Crystal record: AuCu5Sn6 (P-31m)

The starting structure is that of SnCu (P6_3/mmc), with 1/6 of the Cu replaced by Au in one ordered arrangement.

Structure relaxed by r2SCAN in our DFT code. Also run on that structure: the hybrid HISS (our DFT code). Relaxed separately: PBEsol (our DFT code) and the machine-learned potential PET-OMat-S.

Computing times, on virtual CPUs of a shared AMD EPYC server
Method | k-points | One run
r2SCAN (our DFT code) | 5×5×6 | 61 s on 1 CPU
r2SCAN (VASP) | 5×5×6 | not given
PBEsol (our DFT code) | 5×5×6 | 44 s on 1 CPU
r2SCAN (our DFT code, second run) | 5×5×6 | 46 s on 1 CPU
HSE06 (our DFT code) | 5×5×6 | 56 s on 8 CPUs
HISS (our DFT code) | 5×5×6 | 52 s on 8 CPUs
PET-OMat-S | n/a | under 1 s on 1 CPU
One run is the wall time to compute the 12-atom cell from scratch, at fixed geometry with those k-points, plus any analysis of its bands, orbitals and charges, which differs between methods.

HISS tends to make a metal's bands too wide and its moments too large, so a GGA is often nearer to measurement. HISS is a doubly range-separated hybrid on PBE, with exact exchange only at middle range. The density of states is a broadened average over interpolated bands, and can be 20% or more from the value at the Fermi level itself.

Property | Method and value
Formation energy (eV/atom) | r2SCAN gives −0.013, PBEsol gives −0.089, PET-OMat-S gives −0.051
Volume per atom (Å³) | r2SCAN gives 19.35, PBEsol gives 19.02, PET-OMat-S gives 20.25
Bulk modulus (GPa) | PBEsol gives 92, PET-OMat-S gives 70
Density of states within 0.4 eV of E_F (states/eV per atom) | r2SCAN gives 0.32, PBEsol gives 0.34, HISS gives 0.26
Highest phonon at Γ (cm⁻¹) | PBEsol gives 244, PET-OMat-S gives 223

It has no band gap in r2SCAN. It has none in HSE06 or HISS either.

At 0 K, PBEsol finds no imaginary vibration at the zone centre.

The crystal is trigonal (P-31m). Its primitive cell in POSCAR format:
AuCu5Sn6
1.0
7.2353 0 0
-3.6177 6.266 0
0 0 5.1221
Cu Sn Au
5 6 1
Direct
0 0 0.5
0.3333 0.6667 0
0.3333 0.6667 0.5
0.6667 0.3333 0
0.6667 0.3333 0.5
0.3455 0.3455 0.255
0.3455 0 0.745
0.6545 0 0.255
0.6545 0.6545 0.745
0 0.6545 0.255
0 0.3455 0.745
0 0 0